Relaxed structures: Ni3In2Se2

Hydrostatic pressure was applied to Ni3In2Se2. The atoms and the lattice relaxed at each pressure.

Ni3In2Se2 (R-3m), relaxed in GAM (VASP):
{"group": "R-3m", "cell": {"a": 5.48, "c": 14.646}, "sites": [["In", "3a", 0, 0, 0], ["In", "3b", 0, 0, 0.5], ["Ni", "9d", 0, 0.5, 0.5], ["Se", "6c", 0, 0, 0.2817]]}

Ni3In2Se2 (R-3m), relaxed in LDA (CP2K):
{"group": "R-3m", "cell": {"a": 5.286, "c": 13.964}, "sites": [["In", "3a", 0, 0, 0], ["In", "3b", 0, 0, 0.5], ["Ni", "9d", 0, 0.5, 0.5], ["Se", "6c", 0, 0, 0.2863]]}

Ni3In2Se2 (R-3m), at 4 GPa, relaxed in r2SCAN (our DFT code):
{"group": "R-3m", "cell": {"a": 5.335, "c": 13.974}, "sites": [["In", "3a", 0, 0, 0], ["In", "3b", 0, 0, 0.5], ["Ni", "9d", 0, 0.5, 0.5], ["Se", "6c", 0, 0, 0.2848]]}

Ni3In2Se2 (R-3m), at 4 GPa, relaxed in PBEsol (our DFT code):
{"group": "R-3m", "cell": {"a": 5.273, "c": 13.898}, "sites": [["In", "3a", 0, 0, 0], ["In", "3b", 0, 0, 0.5], ["Ni", "9d", 0, 0.5, 0.5], ["Se", "6c", 0, 0, 0.2868]]}

Ni3In2Se2 (R-3m), at 4 GPa, relaxed in GAM (VASP):
{"group": "R-3m", "cell": {"a": 5.366, "c": 14.313}, "sites": [["In", "3a", 0, 0, 0], ["In", "3b", 0, 0, 0.5], ["Ni", "9d", 0, 0.5, 0.5], ["Se", "6c", 0, 0, 0.2853]]}

Ni3In2Se2 (R-3m), at 8 GPa, relaxed in r2SCAN (our DFT code):
{"group": "R-3m", "cell": {"a": 5.269, "c": 13.831}, "sites": [["In", "3a", 0, 0, 0], ["In", "3b", 0, 0, 0.5], ["Ni", "9d", 0, 0.5, 0.5], ["Se", "6c", 0, 0, 0.2865]]}

Ni3In2Se2 (R-3m), at 8 GPa, relaxed in PBEsol (our DFT code):
{"group": "R-3m", "cell": {"a": 5.213, "c": 13.759}, "sites": [["In", "3a", 0, 0, 0], ["In", "3b", 0, 0, 0.5], ["Ni", "9d", 0, 0.5, 0.5], ["Se", "6c", 0, 0, 0.2885]]}

Ni3In2Se2 (R-3m), at 8 GPa, relaxed in GAM (VASP):
{"group": "R-3m", "cell": {"a": 5.283, "c": 14.088}, "sites": [["In", "3a", 0, 0, 0], ["In", "3b", 0, 0, 0.5], ["Ni", "9d", 0, 0.5, 0.5], ["Se", "6c", 0, 0, 0.2877]]}

Ni3In2Se2 (R-3m), at 16 GPa, relaxed in r2SCAN (our DFT code):
{"group": "R-3m", "cell": {"a": 5.164, "c": 13.607}, "sites": [["In", "3a", 0, 0, 0], ["In", "3b", 0, 0, 0.5], ["Ni", "9d", 0, 0.5, 0.5], ["Se", "6c", 0, 0, 0.289]]}

Ni3In2Se2 (R-3m), at 16 GPa, relaxed in PBEsol (our DFT code):
{"group": "R-3m", "cell": {"a": 5.115, "c": 13.541}, "sites": [["In", "3a", 0, 0, 0], ["In", "3b", 0, 0, 0.5], ["Ni", "9d", 0, 0.5, 0.5], ["Se", "6c", 0, 0, 0.291]]}

Ni3In2Se2 (R-3m), at 16 GPa, relaxed in GAM (VASP):
{"group": "R-3m", "cell": {"a": 5.164, "c": 13.773}, "sites": [["In", "3a", 0, 0, 0], ["In", "3b", 0, 0, 0.5], ["Ni", "9d", 0, 0.5, 0.5], ["Se", "6c", 0, 0, 0.2908]]}

Ni3In2Se2 (R-3m), at 16 GPa, relaxed in HSE06 (our DFT code):
{"group": "R-3m", "cell": {"a": 5.178, "c": 13.511}, "sites": [["In", "3a", 0, 0, 0], ["In", "3b", 0, 0, 0.5], ["Ni", "9d", 0, 0.5, 0.5], ["Se", "6c", 0, 0, 0.2878]]}

Ni3In2Se2 (R-3m), at 16 GPa, relaxed in LDA (CP2K):
{"group": "R-3m", "cell": {"a": 5.081, "c": 13.477}, "sites": [["In", "3a", 0, 0, 0], ["In", "3b", 0, 0, 0.5], ["Ni", "9d", 0, 0.5, 0.5], ["Se", "6c", 0, 0, 0.2918]]}
